Crystal record: Mg5ZnSe6 (Cmmm)

Mg5ZnSe6 was modelled from Mg5ZnO6 (Cmmm; itself made from MgO by substitution) by replacing O by Se.

Method
We optimised the atoms and lattice with plane-wave PBEsol in VASP, keeping the symmetry. We then ran the hybrid HSE06@PBE (GPAW) on the result. For comparison we relaxed it with the machine-learned potential MACE-MPA-0.

Computing times, on virtual CPUs of a shared server
Method | k-points | One run
PBEsol (VASP) | 5×5×5 | not given
mBJ (VASP) | 5×5×5 | not given
HSE06@PBE (GPAW) | 3×3×3 | 3.6 min on 8 CPUs
MACE-MPA-0 | n/a | under 1 s on 1 CPU
One run is the wall time to compute the 12-atom cell from scratch, at fixed geometry with those k-points, plus any analysis of its bands, orbitals and charges, which differs between methods.

The HSE06@PBE k-mesh misses a band edge, which was reached by a step of 0.35 eV along the PBEsol bands.

Structure
data_Mg5ZnSe6
_symmetry_space_group_name_H-M 'Cmmm'
_symmetry_Int_Tables_number 65
_cell_length_a 5.423
_cell_length_b 16.258
_cell_length_c 5.423
_cell_angle_alpha 90
_cell_angle_beta 90
_cell_angle_gamma 90
loop_
_atom_site_label
_atom_site_fract_x
_atom_site_fract_y
_atom_site_fract_z
Se1 0 0.3325 0.5
Se2 0 0.1629 0
Se3 0 0 0.5
Se4 0 0.5 0
Mg1 0 0.3335 0
Mg2 0 0.1658 0.5
Mg3 0 0.5 0.5
Zn1 0 0 0

Properties
Property | Method and value
Band gap (eV) | PBEsol gives 0.64, HSE06@PBE gives 1.48
Formation energy (eV/atom) | PBEsol gives −1.114, MACE-MPA-0 gives −1.108
Volume per atom (Å³) | PBEsol gives 19.92, MACE-MPA-0 gives 20.60
Bulk modulus (GPa) | MACE-MPA-0 gives 63
Harmonic-mean hole mass (m_e) | PBEsol gives 0.47
Highest TO phonon at Γ (cm⁻¹) | PBEsol gives 228, MACE-MPA-0 gives 208

In PBEsol the gap is indirect; the valence edge is mainly Se p.

Stability
At 0 K, PBEsol finds it unstable, with imaginary vibration at the zone centre (down to 28i cm⁻¹).